Crystal record: TiCr2NbO8 (Cmmm)

This crystal was modelled from TiV2NbO8 (Cmmm; itself made from VO2 by substitution) by replacing V by Ru, then replacing Ru by Cr.

r2SCAN: meta-GGA DFT (our DFT code), gave the structure
PBEsol: plane-wave DFT (our DFT code), relaxed for itself
PET-OMat-S: machine-learned potential, relaxed for itself

Computing times, on virtual CPUs of a shared Intel Xeon (Granite Rapids) server
Method | k-points | One run
r2SCAN (our DFT code) | 7×7×5 | 2.7 min on 2 CPUs
r2SCAN (VASP) | 7×7×5 | not given
PBEsol (our DFT code) | 7×7×5 | 2.6 min on 1 CPU
r2SCAN (our DFT code, second run) | 7×7×5 | 3.3 min on 1 CPU
HSEsol (our DFT code) | 4×4×3 | 92 s on 6 CPUs
PET-OMat-S | n/a | under 1 s on 1 CPU
One run is the wall time to compute the 12-atom cell from scratch, at fixed geometry with those k-points, plus any analysis of its bands, orbitals and charges, which differs between methods.

A machine-learned potential finds that this structure, once disturbed, distorts and gains at least 7 meV per atom. The density of states is a broadened average over interpolated bands, and can be 20% or more from the value at the Fermi level itself. Bulk TiCr2NbO8 was computed with parallel spins. At its relaxed geometry under PBEsol, the lower of two antiparallel starts ends about 30 meV per magnetic atom higher, and no other order was tried.

The crystal is orthorhombic (Cmmm). Its primitive cell in POSCAR format:
TiCr2NbO8
1.0
3.2363 0 3.2177
3.2363 0 -3.2177
0 5.9701 0
O Ti Cr Nb
8 1 2 1
Direct
0.6937 0.3063 0
0.3063 0.6937 0
0.198 0.198 0.7525
0.802 0.802 0.7525
0.6922 0.3078 0.5
0.3078 0.6922 0.5
0.198 0.198 0.2475
0.802 0.802 0.2475
0 0 0
0.5 0.5 0.7552
0.5 0.5 0.2448
0 0 0.5

At 0 K, PBEsol finds it unstable, with imaginary vibration at the zone centre (down to 56i cm⁻¹).

Property | r2SCAN | PBEsol | PET-OMat-S
Formation energy (eV/atom) | −2.708 | −2.460 | n/a
Spin moment per atom (μB) | 0.42 | 0.42 | n/a
Volume per atom (Å³) | 10.36 | 10.23 | 10.92
Bulk modulus (GPa) | n/a | n/a | 201
Density of states within 0.4 eV of E_F (states/eV per atom) | 0.21 | 0.27 | n/a
Highest phonon at Γ (cm⁻¹) | n/a | 781 | 755

It has no band gap in r2SCAN, and the states at the Fermi level are mainly Cr d and O p.